Relaxed structures: C14H18Ag2Cl4N2

Biaxial strain was applied to C14H18Ag2Cl4N2 in the (001) plane. Positive strain is tensile. The atoms and the rest of the lattice relaxed, so that the only stress is the imposed one.

C14H18Ag2Cl4N2 (C2/m), -3% biaxial strain in the (001) plane, relaxed in HSE06+D3 (VASP):
{"group": "C2/m", "cell": {"a": 17.22, "b": 6.598, "c": 8.252, "beta": 109.51}, "sites": [["Ag", "2c", 0, 0, 0.5], ["Ag", "2d", 0, 0.5, 0.5], ["C", "4i", 0.0749, 0.5, 0.9193], ["C", "4i", 0.1424, 0.5, 0.8444], ["C", "4i", 0.1645, 0.5, 0.415], ["C", "4i", 0.1855, 0.5, 0.6054], ["C", "4i", 0.2133, 0, 0.1133], ["C", "4i", 0.2233, 0.5, 0.9538], ["C", "4i", 0.2326, 0, 0.2897], ["Cl", "4i", 0.0135, 0, 0.2324], ["Cl", "4i", 0.1397, 0, 0.6242], ["H", "4i", 0.0146, 0.5, 0.8202], ["H", "4i", 0.0982, 0.5, 0.3493], ["H", "4i", 0.1497, 0, 0.0284], ["H", "4i", 0.1848, 0, 0.3478], ["H", "4i", 0.236, 0.5, 0.0912], ["H", "8j", 0.079, 0.3659, 0.9992], ["H", "8j", 0.1899, 0.3664, 0.3732], ["N", "4i", 0.1243, 0.5, 0.6726]]}

C14H18Ag2Cl4N2 (C2/m), -3% biaxial strain in the (001) plane, relaxed in rVV10 (our DFT code):
{"group": "C2/m", "cell": {"a": 17.212, "b": 6.405, "c": 8.208, "beta": 109.17}, "sites": [["Ag", "2c", 0, 0, 0.5], ["Ag", "2d", 0, 0.5, 0.5], ["C", "4i", 0.075, 0.5, 0.9249], ["C", "4i", 0.1429, 0.5, 0.8486], ["C", "4i", 0.1657, 0.5, 0.4132], ["C", "4i", 0.1868, 0.5, 0.6056], ["C", "4i", 0.2117, 0, 0.11], ["C", "4i", 0.2243, 0.5, 0.9582], ["C", "4i", 0.2309, 0, 0.2884], ["Cl", "4i", 0.014, 0, 0.2228], ["Cl", "4i", 0.1428, 0, 0.6263], ["H", "4i", 0.0143, 0.5, 0.8252], ["H", "4i", 0.099, 0.5, 0.3477], ["H", "4i", 0.1478, 0, 0.0247], ["H", "4i", 0.1827, 0, 0.3473], ["H", "4i", 0.2369, 0.5, 0.097], ["H", "8j", 0.079, 0.361, 0.0059], ["H", "8j", 0.1913, 0.3615, 0.3703], ["N", "4i", 0.1249, 0.5, 0.6743]]}

C14H18Ag2Cl4N2 (C2/m), -3% biaxial strain in the (001) plane, relaxed in r2SCAN+D3(BJ) (our DFT code):
{"group": "C2/m", "cell": {"a": 17.14, "b": 6.417, "c": 8.174, "beta": 109.05}, "sites": [["Ag", "2c", 0, 0, 0.5], ["Ag", "2d", 0, 0.5, 0.5], ["C", "4i", 0.0734, 0.5, 0.9226], ["C", "4i", 0.1414, 0.5, 0.8473], ["C", "4i", 0.1653, 0.5, 0.4146], ["C", "4i", 0.1858, 0.5, 0.6063], ["C", "4i", 0.2134, 0, 0.11], ["C", "4i", 0.2224, 0.5, 0.9574], ["C", "4i", 0.2322, 0, 0.2879], ["Cl", "4i", 0.0149, 0, 0.2282], ["Cl", "4i", 0.1409, 0, 0.626], ["H", "4i", 0.0132, 0.5, 0.8228], ["H", "4i", 0.0989, 0.5, 0.3491], ["H", "4i", 0.1499, 0, 0.0246], ["H", "4i", 0.1841, 0, 0.3466], ["H", "4i", 0.2343, 0.5, 0.0956], ["H", "8j", 0.0773, 0.3623, 0.0033], ["H", "8j", 0.1912, 0.3628, 0.3725], ["N", "4i", 0.1238, 0.5, 0.6739]]}

C14H18Ag2Cl4N2 (C2/m), -1.5% biaxial strain in the (001) plane, relaxed in HSE06+D3 (VASP):
{"group": "C2/m", "cell": {"a": 17.485, "b": 6.7, "c": 8.195, "beta": 109.69}, "sites": [["Ag", "2c", 0, 0, 0.5], ["Ag", "2d", 0, 0.5, 0.5], ["C", "4i", 0.0762, 0.5, 0.9195], ["C", "4i", 0.1424, 0.5, 0.8433], ["C", "4i", 0.1625, 0.5, 0.4094], ["C", "4i", 0.1837, 0.5, 0.6014], ["C", "4i", 0.2155, 0, 0.1157], ["C", "4i", 0.2224, 0.5, 0.9528], ["C", "4i", 0.2352, 0, 0.2937], ["Cl", "4i", 0.0137, 0, 0.231], ["Cl", "4i", 0.1379, 0, 0.6255], ["H", "4i", 0.0165, 0.5, 0.8198], ["H", "4i", 0.097, 0.5, 0.3437], ["H", "4i", 0.1527, 0, 0.0308], ["H", "4i", 0.1885, 0, 0.3531], ["H", "4i", 0.2356, 0.5, 0.0914], ["H", "8j", 0.0804, 0.3679, 0], ["H", "8j", 0.1874, 0.3683, 0.3671], ["N", "4i", 0.1238, 0.5, 0.6699]]}

C14H18Ag2Cl4N2 (C2/m), -1.5% biaxial strain in the (001) plane, relaxed in rVV10 (our DFT code):
{"group": "C2/m", "cell": {"a": 17.477, "b": 6.504, "c": 8.089, "beta": 109.01}, "sites": [["Ag", "2c", 0, 0, 0.5], ["Ag", "2d", 0, 0.5, 0.5], ["C", "4i", 0.0752, 0.5, 0.9262], ["C", "4i", 0.1421, 0.5, 0.8483], ["C", "4i", 0.1638, 0.5, 0.4056], ["C", "4i", 0.1847, 0.5, 0.6007], ["C", "4i", 0.2149, 0, 0.1117], ["C", "4i", 0.2223, 0.5, 0.9584], ["C", "4i", 0.2341, 0, 0.2928], ["Cl", "4i", 0.0154, 0, 0.22], ["Cl", "4i", 0.1407, 0, 0.6294], ["H", "4i", 0.0156, 0.5, 0.8251], ["H", "4i", 0.0981, 0.5, 0.34], ["H", "4i", 0.152, 0, 0.026], ["H", "4i", 0.1869, 0, 0.3534], ["H", "4i", 0.2349, 0.5, 0.0993], ["H", "8j", 0.0791, 0.3629, 0.0081], ["H", "8j", 0.189, 0.3635, 0.362], ["N", "4i", 0.124, 0.5, 0.6714]]}

C14H18Ag2Cl4N2 (C2/m), -1.5% biaxial strain in the (001) plane, relaxed in r2SCAN+D3(BJ) (our DFT code):
{"group": "C2/m", "cell": {"a": 17.404, "b": 6.517, "c": 8.076, "beta": 109.0}, "sites": [["Ag", "2c", 0, 0, 0.5], ["Ag", "2d", 0, 0.5, 0.5], ["C", "4i", 0.0742, 0.5, 0.9237], ["C", "4i", 0.1411, 0.5, 0.8466], ["C", "4i", 0.1632, 0.5, 0.4072], ["C", "4i", 0.1838, 0.5, 0.6013], ["C", "4i", 0.2162, 0, 0.1125], ["C", "4i", 0.221, 0.5, 0.9569], ["C", "4i", 0.2352, 0, 0.2928], ["Cl", "4i", 0.0165, 0, 0.2265], ["Cl", "4i", 0.1388, 0, 0.6302], ["H", "4i", 0.0149, 0.5, 0.8228], ["H", "4i", 0.0977, 0.5, 0.3419], ["H", "4i", 0.1535, 0, 0.0269], ["H", "4i", 0.1882, 0, 0.3533], ["H", "4i", 0.2332, 0.5, 0.097], ["H", "8j", 0.0781, 0.3643, 0.0052], ["H", "8j", 0.1884, 0.3648, 0.3642], ["N", "4i", 0.1231, 0.5, 0.6709]]}

C14H18Ag2Cl4N2 (C2/m), +1.5% biaxial strain in the (001) plane, relaxed in HSE06+D3 (VASP):
{"group": "C2/m", "cell": {"a": 18.017, "b": 6.904, "c": 8.086, "beta": 110.09}, "sites": [["Ag", "2c", 0, 0, 0.5], ["Ag", "2d", 0, 0.5, 0.5], ["C", "4i", 0.077, 0.5, 0.9214], ["C", "4i", 0.1411, 0.5, 0.8441], ["C", "4i", 0.1584, 0.5, 0.4026], ["C", "4i", 0.1799, 0.5, 0.5978], ["C", "4i", 0.2192, 0.5, 0.9549], ["C", "4i", 0.2209, 0, 0.1154], ["C", "4i", 0.2409, 0, 0.2963], ["Cl", "4i", 0.0108, 0, 0.2252], ["Cl", "4i", 0.1348, 0, 0.6226], ["H", "4i", 0.0188, 0.5, 0.8196], ["H", "4i", 0.0946, 0.5, 0.3364], ["H", "4i", 0.1596, 0, 0.0294], ["H", "4i", 0.196, 0, 0.3573], ["H", "4i", 0.2328, 0.5, 0.0959], ["H", "8j", 0.081, 0.3716, 0.0028], ["H", "8j", 0.1824, 0.3721, 0.3596], ["N", "4i", 0.1221, 0.5, 0.6679]]}

C14H18Ag2Cl4N2 (C2/m), +1.5% biaxial strain in the (001) plane, relaxed in rVV10 (our DFT code):
{"group": "C2/m", "cell": {"a": 18.009, "b": 6.702, "c": 7.963, "beta": 109.23}, "sites": [["Ag", "2c", 0, 0, 0.5], ["Ag", "2d", 0, 0.5, 0.5], ["C", "4i", 0.0761, 0.5, 0.9277], ["C", "4i", 0.1408, 0.5, 0.8482], ["C", "4i", 0.1597, 0.5, 0.3964], ["C", "4i", 0.1808, 0.5, 0.595], ["C", "4i", 0.2191, 0.5, 0.9592], ["C", "4i", 0.2204, 0, 0.1136], ["C", "4i", 0.24, 0, 0.298], ["Cl", "4i", 0.0157, 0, 0.2165], ["Cl", "4i", 0.1372, 0, 0.631], ["H", "4i", 0.0181, 0.5, 0.8244], ["H", "4i", 0.0958, 0.5, 0.3307], ["H", "4i", 0.1591, 0, 0.0271], ["H", "4i", 0.1946, 0, 0.361], ["H", "4i", 0.2322, 0.5, 0.1027], ["H", "8j", 0.0797, 0.3668, 0.0106], ["H", "8j", 0.1839, 0.3674, 0.3519], ["N", "4i", 0.1224, 0.5, 0.668]]}

C14H18Ag2Cl4N2 (C2/m), +1.5% biaxial strain in the (001) plane, relaxed in r2SCAN+D3(BJ) (our DFT code):
{"group": "C2/m", "cell": {"a": 17.934, "b": 6.715, "c": 7.971, "beta": 109.35}, "sites": [["Ag", "2c", 0, 0, 0.5], ["Ag", "2d", 0, 0.5, 0.5], ["C", "4i", 0.0755, 0.5, 0.9251], ["C", "4i", 0.1401, 0.5, 0.8463], ["C", "4i", 0.1585, 0.5, 0.3984], ["C", "4i", 0.1798, 0.5, 0.5956], ["C", "4i", 0.2182, 0.5, 0.9571], ["C", "4i", 0.2215, 0, 0.115], ["C", "4i", 0.2411, 0, 0.2982], ["Cl", "4i", 0.0156, 0, 0.2228], ["Cl", "4i", 0.1355, 0, 0.631], ["H", "4i", 0.0177, 0.5, 0.8225], ["H", "4i", 0.0948, 0.5, 0.3333], ["H", "4i", 0.1602, 0, 0.0289], ["H", "4i", 0.1959, 0, 0.3609], ["H", "4i", 0.2311, 0.5, 0.0996], ["H", "8j", 0.0793, 0.3681, 0.0076], ["H", "8j", 0.1828, 0.3686, 0.3544], ["N", "4i", 0.1215, 0.5, 0.6676]]}

C14H18Ag2Cl4N2 (C2/m), +3% biaxial strain in the (001) plane, relaxed in HSE06+D3 (VASP):
{"group": "C2/m", "cell": {"a": 18.285, "b": 7.006, "c": 8.073, "beta": 110.56}, "sites": [["Ag", "2c", 0, 0, 0.5], ["Ag", "2d", 0, 0.5, 0.5], ["C", "4i", 0.0776, 0.5, 0.9214], ["C", "4i", 0.1407, 0.5, 0.8443], ["C", "4i", 0.1565, 0.5, 0.4011], ["C", "4i", 0.1782, 0.5, 0.5971], ["C", "4i", 0.2181, 0.5, 0.9558], ["C", "4i", 0.223, 0, 0.1145], ["C", "4i", 0.2434, 0, 0.2963], ["Cl", "4i", 0.0077, 0, 0.2223], ["Cl", "4i", 0.1336, 0, 0.6187], ["H", "4i", 0.02, 0.5, 0.8187], ["H", "4i", 0.0934, 0.5, 0.3343], ["H", "4i", 0.1623, 0, 0.0279], ["H", "4i", 0.1992, 0, 0.3574], ["H", "4i", 0.232, 0.5, 0.0975], ["H", "8j", 0.0818, 0.3734, 0.003], ["H", "8j", 0.1801, 0.3739, 0.3581], ["N", "4i", 0.1215, 0.5, 0.6672]]}

C14H18Ag2Cl4N2 (C2/m), +3% biaxial strain in the (001) plane, relaxed in rVV10 (our DFT code):
{"group": "C2/m", "cell": {"a": 18.277, "b": 6.801, "c": 7.943, "beta": 109.7}, "sites": [["Ag", "2c", 0, 0, 0.5], ["Ag", "2d", 0, 0.5, 0.5], ["C", "4i", 0.0764, 0.5, 0.9286], ["C", "4i", 0.1402, 0.5, 0.8496], ["C", "4i", 0.1579, 0.5, 0.3961], ["C", "4i", 0.1791, 0.5, 0.5957], ["C", "4i", 0.2177, 0.5, 0.9617], ["C", "4i", 0.2228, 0, 0.1109], ["C", "4i", 0.2425, 0, 0.2962], ["Cl", "4i", 0.0125, 0, 0.2134], ["Cl", "4i", 0.136, 0, 0.6267], ["H", "4i", 0.019, 0.5, 0.824], ["H", "4i", 0.0947, 0.5, 0.3296], ["H", "4i", 0.1621, 0, 0.0235], ["H", "4i", 0.1979, 0, 0.3592], ["H", "4i", 0.2311, 0.5, 0.106], ["H", "8j", 0.0799, 0.3687, 0.0117], ["H", "8j", 0.1817, 0.3692, 0.3517], ["N", "4i", 0.1216, 0.5, 0.6684]]}

C14H18Ag2Cl4N2 (C2/m), +3% biaxial strain in the (001) plane, relaxed in r2SCAN+D3(BJ) (our DFT code):
{"group": "C2/m", "cell": {"a": 18.2, "b": 6.814, "c": 7.954, "beta": 109.76}, "sites": [["Ag", "2c", 0, 0, 0.5], ["Ag", "2d", 0, 0.5, 0.5], ["C", "4i", 0.0759, 0.5, 0.9254], ["C", "4i", 0.1395, 0.5, 0.8468], ["C", "4i", 0.1565, 0.5, 0.3972], ["C", "4i", 0.1779, 0.5, 0.5953], ["C", "4i", 0.2168, 0.5, 0.9583], ["C", "4i", 0.2239, 0, 0.1139], ["C", "4i", 0.2437, 0, 0.298], ["Cl", "4i", 0.0136, 0, 0.2208], ["Cl", "4i", 0.1342, 0, 0.6289], ["H", "4i", 0.0186, 0.5, 0.8219], ["H", "4i", 0.0935, 0.5, 0.3315], ["H", "4i", 0.1633, 0, 0.0273], ["H", "4i", 0.1994, 0, 0.3609], ["H", "4i", 0.2301, 0.5, 0.1015], ["H", "8j", 0.0797, 0.37, 0.0081], ["H", "8j", 0.1803, 0.3705, 0.3531], ["N", "4i", 0.1206, 0.5, 0.6673]]}

C14H18Ag2Cl4N2 (C2/m), +3% biaxial strain in the (001) plane, other dimensions held, relaxed in HSE06+D3 (VASP):
{"group": "C2/m", "cell": {"a": 18.289, "b": 7.006, "c": 8.142, "beta": 110.19}, "sites": [["Ag", "2c", 0, 0, 0.5], ["Ag", "2d", 0, 0.5, 0.5], ["C", "4i", 0.0786, 0.5, 0.9187], ["C", "4i", 0.141, 0.5, 0.8396], ["C", "4i", 0.155, 0.5, 0.398], ["C", "4i", 0.1774, 0.5, 0.5923], ["C", "4i", 0.2185, 0.5, 0.9478], ["C", "4i", 0.2233, 0, 0.1243], ["C", "4i", 0.2442, 0, 0.3044], ["Cl", "4i", 0.0128, 0, 0.2292], ["Cl", "4i", 0.1329, 0, 0.6267], ["H", "4i", 0.0209, 0.5, 0.8188], ["H", "4i", 0.092, 0.5, 0.3337], ["H", "4i", 0.1626, 0, 0.0403], ["H", "4i", 0.2006, 0, 0.3667], ["H", "4i", 0.2328, 0.5, 0.0883], ["H", "8j", 0.0831, 0.3734, 0.9998], ["H", "8j", 0.1783, 0.3739, 0.3544], ["N", "4i", 0.1212, 0.5, 0.6641]]}

C14H18Ag2Cl4N2 (C2/m), +3% biaxial strain in the (001) plane, other dimensions held, relaxed in rVV10 (our DFT code):
{"group": "C2/m", "cell": {"a": 18.281, "b": 6.801, "c": 8.034, "beta": 109.49}, "sites": [["Ag", "2c", 0, 0, 0.5], ["Ag", "2d", 0, 0.5, 0.5], ["C", "4i", 0.0776, 0.5, 0.9239], ["C", "4i", 0.1408, 0.5, 0.8436], ["C", "4i", 0.1567, 0.5, 0.3933], ["C", "4i", 0.1786, 0.5, 0.5906], ["C", "4i", 0.2184, 0.5, 0.9526], ["C", "4i", 0.2226, 0, 0.1212], ["C", "4i", 0.243, 0, 0.3044], ["Cl", "4i", 0.0144, 0, 0.2184], ["Cl", "4i", 0.1358, 0, 0.6312], ["H", "4i", 0.02, 0.5, 0.8222], ["H", "4i", 0.0936, 0.5, 0.3288], ["H", "4i", 0.1619, 0, 0.0364], ["H", "4i", 0.1988, 0, 0.3681], ["H", "4i", 0.2323, 0.5, 0.0954], ["H", "8j", 0.0816, 0.3687, 0.0064], ["H", "8j", 0.1804, 0.3693, 0.3486], ["N", "4i", 0.1216, 0.5, 0.6645]]}

C14H18Ag2Cl4N2 (C2/m), +3% biaxial strain in the (001) plane, other dimensions held, relaxed in r2SCAN+D3(BJ) (our DFT code):
{"group": "C2/m", "cell": {"a": 18.205, "b": 6.814, "c": 8.028, "beta": 109.54}, "sites": [["Ag", "2c", 0, 0, 0.5], ["Ag", "2d", 0, 0.5, 0.5], ["C", "4i", 0.0764, 0.5, 0.9216], ["C", "4i", 0.1397, 0.5, 0.8422], ["C", "4i", 0.1558, 0.5, 0.3955], ["C", "4i", 0.1775, 0.5, 0.5917], ["C", "4i", 0.217, 0.5, 0.9514], ["C", "4i", 0.224, 0, 0.1215], ["C", "4i", 0.2442, 0, 0.3038], ["Cl", "4i", 0.0158, 0, 0.2253], ["Cl", "4i", 0.1339, 0, 0.6327], ["H", "4i", 0.0191, 0.5, 0.8201], ["H", "4i", 0.0928, 0.5, 0.3313], ["H", "4i", 0.1634, 0, 0.0368], ["H", "4i", 0.2001, 0, 0.3671], ["H", "4i", 0.2305, 0.5, 0.0932], ["H", "8j", 0.0805, 0.37, 0.0037], ["H", "8j", 0.1794, 0.3705, 0.3514], ["N", "4i", 0.1205, 0.5, 0.6644]]}
